Relaxed structures: HfZr3O8

One point defect at a time was put into HfZr3O8: O vacancy (site 4 of 6); Zr vacancy (site 1 of 2); Zr vacancy (site 2 of 2). The perfect cell has 24 atoms. Its lattice was held, and the atoms relaxed.

A neutral O vacancy (site 4 of 6) in HfZr3O8 (Pmm2), 24-atom cell, relaxed in PBE (VASP):
23
Lattice="-3.6149 0 -5.2672 3.6149 0 -5.2672 0 -7.2269 0" pbc="T T T"
O 0.045 -3.513 -8.914
O 0.003 -0.091 -8.931
Hf 1.807 -3.647 -7.868
Zr -1.807 -0.023 -7.878
O 1.807 -1.813 -7.015
O -1.807 -5.395 -6.908
O 1.807 -5.431 -6.846
O -1.807 -1.832 -6.814
O -0.032 -7.219 -6.286
O 0.009 -3.62 -6.297
Zr -0.007 -5.41 -5.29
Zr -3.552 -1.805 -5.232
Zr -0.063 -1.805 -5.232
O -1.807 -5.407 -4.222
O 1.807 -5.362 -4.222
O 1.807 -1.855 -4.247
O -0.003 -0.091 -3.664
O -0.045 -3.513 -3.647
Hf 1.807 -3.581 -2.678
Zr -1.807 -0.009 -2.642
O 0.032 -7.219 -1.019
O -0.009 -3.62 -1.029
Zr 0.007 -5.41 -0.023

A neutral Zr vacancy (site 1 of 2) in HfZr3O8 (Pmm2), 24-atom cell, spin-polarized, relaxed in PBE (VASP):
23
Lattice="-3.6149 0 -5.2672 3.6149 0 -5.2672 0 -7.2269 0" pbc="T T T"
Zr 0 -5.414 -10.476
O 0 -7.105 -8.912
O 0 -3.745 -8.857
Hf -1.834 -3.539 -7.848
Hf 1.834 -3.539 -7.848
O -1.714 -5.411 -6.935
O 1.714 -5.411 -6.935
O -1.684 -1.806 -6.784
O 1.684 -1.806 -6.784
O 0 -7.211 -6.339
O 0 -3.618 -6.321
Zr 0 -5.419 -5.34
Zr 0 -1.79 -5.341
O -1.747 -5.399 -4.272
O 1.747 -5.399 -4.272
O -1.74 -1.859 -4.033
O 1.74 -1.859 -4.033
O 0 -0.101 -3.75
O 0 -3.523 -3.703
Zr -1.782 -0.068 -2.602
Zr 1.782 -0.068 -2.602
O 0 -7.051 -1.216
O 0 -3.769 -1.209

A neutral Zr vacancy (site 2 of 2) in HfZr3O8 (Pmm2), 24-atom cell, spin-polarized, relaxed in PBE (VASP):
{"group": "Amm2", "cell": {"a": 7.227, "b": 7.23, "c": 10.534}, "sites": [["Hf", "2b", 0.5, 0, 0.0098], ["Hf", "2b", 0.5, 0, 0.5001], ["O", "4c", 0.2409, 0, 0.6486], ["O", "4c", 0.2602, 0, 0.8911], ["O", "4c", 0.2611, 0, 0.3992], ["O", "4c", 0.2777, 0, 0.1527], ["O", "4d", 0, 0.225, 0.35], ["O", "4d", 0, 0.2397, 0.6114], ["O", "4e", 0.5, 0.2339, 0.8491], ["O", "4e", 0.5, 0.24, 0.5979], ["Zr", "2a", 0, 0, 0.4923], ["Zr", "8f", 0.2443, 0.2478, 0.2496]]}
